Ca2Cr2SiO7 (P-421m)

The starting structure is that of Ca2Al2SiO7 (P-421m), with Al replaced by Cr.

Method
VASP relaxed the atoms and the lattice in PBE+U, with PBE PAW potentials (O, Si, Ca_pv, Cr_pv), a 520 eV cutoff, Gaussian smearing of 0.05 eV, U = 3.7 eV on Cr d and 3×3×4 k-points along the computed cell's own vectors. r2SCAN was run once at that geometry, with no U, from the same starting spins. Its potential for Cr has the 3p shell in the core. The spins are collinear and spin–orbit coupling is left out, so no moment has an orbital part. An atom's moment is the part within a sphere round it, so the atoms' moments needn't add up to the cell's. In a test, such moments on V to Ni lay typically 0.2 to 0.4 μB from measured ordered moments. In a test, a search of spin orders like the one below ended with antiparallel spins for three in four known antiferromagnets, and with parallel ones for seven in eight ferromagnets.

Computing times, on virtual CPUs of a shared server
Method | k-points | Work | Runs | Total CPU time
PBE+U (VASP) | 3×3×4 | 1 cell of 24 atoms, relaxed | 4 | 81 min
r2SCAN (VASP) | 3×3×4 | 1 cell of 24 atoms, fixed geometry | 1 | 38 min
A total includes any relaxation, mostly from another method's geometry, and further runs for band edges, spin states, other properties or references, whose cells and meshes can differ.

A machine-learned potential finds that the relaxed structure, once disturbed, distorts and gains about 28 meV per atom or more. The PBE+U formation energy is against the pure elements, each relaxed by the same method but with no U on Cr. It includes the fitted corrections of Wang et al. (2021) that the Materials Project uses: −0.687 eV for each O and −1.999 eV for each Cr. In a test on known compounds, such values lay typically 0.05 eV per atom from measured enthalpies, and over 0.18 in one case of ten. It doesn't show whether the crystal is stable against other compounds.

Structure
The crystal is tetragonal, P-421m (No. 113), with a = 7.685 Å, c = 5.497 Å. These and the sites are of the conventional cell, and the computed one has 24 atoms.

Element | Site | Position | Spin moment in PBE+U (μB) | Spin moment in r2SCAN (μB)
O | 4e | 0.1428, 0.3572, 0.3343 | −0.03 | 0.00
O | 8f | 0.1010, 0.1412, 0.8224 | 0.01 | 0.02
O | 2c | 1/2, 0, 0.2074 | 0.01 | 0.03
Si | 2a | 0, 0, 0 | 0.01 | 0.01
Ca | 4e | 0.3417, 0.1583, 0.5187 | 0.02 | 0.03
Cr | 4e | 0.6419, 0.1419, 0.0000 | 2.83 | 2.75

Results
Net spin moment of the 24-atom cell: PBE+U gives 12.00 μB, r2SCAN gives 12.00 μB
Formation energy: PBE+U gives −2.746 eV/atom
Volume: PBE+U gives 13.53 Å³ per atom

In PBE+U the state given has parallel spins, and a gap at the computed k-points. Its spins started with sizes of 4 μB on Cr. The crystal was first relaxed from a start with parallel spins, and two other patterns of signs were then tried at that geometry. The first state is the one given. The nearest other had antiparallel spins that cancel, and lay within 1 meV per atom of Cr of it, above or below. So small a difference leaves the true order open. The relaxation kept the symmetry of the atoms and their starting spins. Any distortions of under 0.02 Å were then averaged out.